Relaxed structures: Rh2CoNi2Al5

Films of Rh2CoNi2Al5 with (100) faces were cut to different thicknesses. Each has the bulk's composition, and bare surfaces. Indices refer to the conventional cell of the ordered crystal (C2/m). The in-plane lattice was held at the bulk's, and all atoms relaxed.

The (100) surface of Rh2CoNi2Al5 (C2/m), 5.9 Å film, relaxed in PBEsol (VASP):
10
Lattice="4.1596 0 0 0 5.0538 0 0 0 17.6677" pbc="T T F"
Al 0 2.285 6.568
Ni 0 4.799 6.708
Al 2.08 0.603 7.607
Rh 2.08 3.125 7.602
Co 0 1.447 8.834
Al 0 3.974 8.834
Al 2.08 2.291 10.06
Rh 2.08 4.823 10.066
Ni 0 3.149 10.959
Al 0 0.609 11.1

The (100) surface of Rh2CoNi2Al5 (C2/m), 11.7 Å film, relaxed in PBEsol (VASP):
20
Lattice="4.1596 0 0 0 5.0538 0 0 0 23.5187" pbc="T T F"
Al 0 2.236 6.562
Ni 0 4.74 6.732
Al 2.08 0.578 7.519
Rh 2.08 3.097 7.605
Co 0 1.39 8.852
Al 0 3.898 8.887
Al 2.08 2.233 9.971
Rh 2.08 4.799 10.01
Al 0 0.569 11.182
Ni 0 3.056 11.157
Al 2.08 3.772 12.337
Ni 2.08 1.285 12.362
Al 0 2.108 13.548
Rh 0 4.596 13.509
Al 2.08 0.443 14.632
Co 2.08 2.951 14.666
Rh 0 1.244 15.914
Al 0 3.763 15.999
Ni 2.08 4.655 16.787
Al 2.08 2.105 16.956

The (100) surface of Rh2CoNi2Al5 (C2/m), 17.6 Å film, relaxed in PBEsol (VASP):
30
Lattice="4.1596 0 0 0 5.0538 0 0 0 29.3697" pbc="T T F"
Al 0 2.231 6.558
Ni 0 4.737 6.726
Al 2.08 0.571 7.517
Rh 2.08 3.09 7.607
Co 0 1.39 8.852
Al 0 3.899 8.878
Al 2.08 2.223 9.976
Rh 2.08 4.792 10.01
Ni 0 3.069 11.147
Al 0 0.567 11.168
Al 2.08 3.742 12.34
Ni 2.08 1.239 12.39
Al 0 2.094 13.492
Rh 0 4.59 13.502
Al 2.08 0.367 14.685
Co 2.08 2.894 14.685
Rh 0 1.198 15.867
Al 0 3.694 15.878
Al 2.08 2.046 17.03
Ni 2.08 4.549 16.98
Al 0 0.167 18.201
Ni 0 2.719 18.222
Rh 2.08 0.996 19.36
Al 2.08 3.565 19.393
Al 0 1.889 20.492
Co 0 4.398 20.517
Rh 2.08 2.699 21.763
Al 2.08 0.163 21.853
Ni 0 1.051 22.644
Al 0 3.557 22.812
